Crystal record: Ti2RuAu (P4/mmm)

The starting structure is a calculated one from the Alexandria database (agm001115129).

Method
The geometry is from r2SCAN (our DFT code, 500 eV cutoff) under symmetry constraints. Single-point runs followed with the hybrid HSE06 (our DFT code) and the hybrid HSE12s+SOC (our DFT code). Values from PBEsol (our DFT code) follow a separate relaxation.

Computing times, on virtual CPUs of a shared AMD EPYC server
Method | k-points | One run
r2SCAN (our DFT code) | 13×13×6 | 25 s on 1 CPU
r2SCAN (VASP) | 13×13×6 | not given
PBEsol (our DFT code) | 13×13×6 | 18 s on 1 CPU
r2SCAN+SOC (our DFT code) | 13×13×6 | 60 s on 1 CPU
HSE06 (our DFT code) | 12×12×6 | 30 s on 6 CPUs
HSE12s+SOC (our DFT code) | 12×12×6 | 1.7 min on 16 CPUs
One run is the wall time to compute the 4-atom cell from scratch, at fixed geometry with those k-points, plus any analysis of its bands, orbitals and charges, which differs between methods.

The Fermi velocity is from interpolated bands, which at times puts it 10 to 20% too low. HSE06 tends to make a metal's bands too wide and its moments too large, so a GGA is often nearer to measurement. HSE12s+SOC tends to make a metal's bands too wide and its moments too large, so a GGA is often nearer to measurement. HSE12s is a refit of the screened hybrid HSE06, with more exact exchange of half the range. The density of states is a broadened average over interpolated bands, and can be 20% or more from the value at the Fermi level itself.

Structure
The crystal is tetragonal (P4/mmm). Its primitive cell in fractional coordinates:
a, b, c = 3.056, 3.056, 6.737 Å; α, β, γ = 90°, 90°, 90°
Ti 0 0 0.2263
Ti 0 0 0.7737
Ru 0.5 0.5 0
Au 0.5 0.5 0.5

Properties
Property | Method and value
Formation energy (eV/atom) | r2SCAN gives −0.559, PBEsol gives −0.528
Volume per atom (Å³) | r2SCAN gives 15.73, PBEsol gives 15.40
Bulk modulus (GPa) | PBEsol gives 188
Density of states at E_F (states/eV per atom) | r2SCAN gives 0.92, HSE06 gives 0.67, PBEsol gives 0.97, HSE12s+SOC gives 0.70
Shear modulus (GPa) | PBEsol gives 58
Debye temperature from elasticity (K) | PBEsol gives 314
Highest phonon at Γ (cm⁻¹) | PBEsol gives 303
Mean Fermi velocity (10⁵ m/s) | r2SCAN gives 3.4, HSE06 gives 4.3, PBEsol gives 3.2, HSE12s+SOC gives 4.0

It has no band gap in r2SCAN, and the states at the Fermi level are mainly Ti d. It has none in HSE06 or HSE12s+SOC either.

Stability
At 0 K, PBEsol finds no imaginary vibration at the zone centre, though the machine-learned potential PET-OMat-S finds it unstable, with imaginary vibration in a supercell of 16 atoms (down to 42i cm⁻¹).